MnCd3Te4 (P-43m)

MnCd3Te4 was modelled from CdTe (F-43m) by replacing 25% of the Cd by Mn in an ordered pattern.

We optimised the atoms and lattice with plane-wave HSE06, keeping the symmetry. For comparison we relaxed it with r2SCAN and the machine-learned potential PET-OMat-S.

Computing times, on virtual CPUs of a shared AMD EPYC server
Method | k-points | One run
HSE06 | 3×3×3 | 1.8 min on 2 CPUs
r2SCAN | 6×6×6 | 2.3 min on 1 CPU
r2SCAN (second run) | 6×6×6 | 83 s on 1 CPU
PET-OMat-S | n/a | under 1 s on 1 CPU
PBEsol+DMFT (w2dynamics) | 6×6×6 | not given
One run is the wall time to compute the 8-atom cell from scratch, at fixed geometry with those k-points, plus any analysis of its bands, orbitals and charges, which differs between methods. Semilocal runs correct the energies, forces and stresses of HSE06 for a coarse k-mesh, and a single run's time leaves them out. DMFT's k-points and times are for primitive cells, which can have fewer atoms, and one run covers its bands and all the iterations of its loop.

Spin-orbit coupling is left out of the properties listed below, though the crystal holds Te. The formation energy's elemental references include antiferromagnetic fcc Mn. The HSE06 k-mesh is coarse, which can put its gap about 0.05 eV off. Bulk MnCd3Te4 was computed with parallel spins. At its relaxed geometry under PBEsol, the lower of two antiparallel starts ends about 30 meV per magnetic atom lower, so the moment, gap and stability given are not the ground state's.

Property | HSE06 | r2SCAN | PET-OMat-S
Band gap (eV) | 1.56 | 1.13 | n/a
Formation energy (eV/atom) | −0.633 | −0.572 | −0.383
Spin moment per atom (μB) | 0.62 | 0.62 | n/a
Volume per atom (Å³) | 34.63 | 34.33 | 35.02
Bulk modulus (GPa) | n/a | n/a | 37

PBEsol in a DFT program disagrees on the band gap, giving 0.54 eV. Dynamical mean-field theory (PBEsol+DMFT in w2dynamics; U = 6 eV and J = 0.76 eV on Mn d; a static U of 2 eV on Te p) describes the paramagnet at 600 K. Such results depend on U and J, and a gap is typically 0.6 eV off. The paramagnet is an insulator, whose gap is set by a wide band with few states. It has a gap of about 1.3 eV and unscreened d moments of up to 4.8 μB.

The measured lattice constant a is 6.458 Å (Soares, 2023; on samples of about this composition whose sites are disordered), while HSE06 gives 6.519 Å for the parent's cell size.

At 0 K, HSE06 finds no imaginary vibration at the zone centre. Its HSE06 energy of mixing from CdTe and MnTe in the F-43m structure is −4 meV/atom.

The crystal is cubic (P-43m). Its primitive cell in extended XYZ format, in Å:
8
Lattice="0 6.5188 0 0 0 6.5188 6.5188 0 0" pbc="T T T"
Mn 0 0 0
Cd 3.259 0 3.259
Cd 3.259 3.259 0
Cd 0 3.259 3.259
Te 4.919 4.919 4.919
Te 1.6 4.919 1.6
Te 1.6 1.6 4.919
Te 4.919 1.6 1.6